Crystal record: Hf4GaN3 (P63/mmc)

This crystal was derived from Hf4AlN3 (P63/mmc; itself made from Ti4AlN3 by substitution) by replacing Al by Ga.

Method
Structure relaxed by PBEsol in the program VASP. Relaxed separately: the machine-learned potential PET-OMat-S.

Computing times, on virtual CPUs of a shared server
Method | k-points | One run
PBEsol (VASP) | 12×12×1 | 2.1 min on 4 CPUs
LAK (VASP) | 12×12×1 | 43 min on 2 CPUs
PET-OMat-S | n/a | under 1 s on 1 CPU
One run is the wall time to compute the 16-atom cell from scratch, at fixed geometry with those k-points, plus any analysis of its bands, orbitals and charges, which differs between methods.

The density of states is a broadened average over interpolated bands, and can be 20% or more from the value at the Fermi level itself.

Properties
Formation energy (eV/atom): PBEsol gives −1.638, PET-OMat-S gives −1.487
Volume per atom (Å³): PBEsol gives 13.19, PET-OMat-S gives 13.63
Bulk modulus (GPa): PET-OMat-S gives 190
Density of states within 0.4 eV of E_F (states/eV per atom): PBEsol gives 0.23

It has no band gap in PBEsol, and the states at the Fermi level are mainly Hf d.

Stability
At 0 K, PET-OMat-S finds no imaginary vibration in a supercell of 64 atoms.

Structure
{"space_group": "P63/mmc (No. 194)", "abc_angstrom": [3.172, 3.172, 24.221], "angles": [90, 90, 120], "sites": [["N", "4f", 0.6667, 0.3333, 0.1069], ["N", "2a", 0, 0, 0], ["Ga", "2c", 0.3333, 0.6667, 0.25], ["Hf", "4f", 0.3333, 0.6667, 0.0553], ["Hf", "4e", 0, 0, 0.159]]}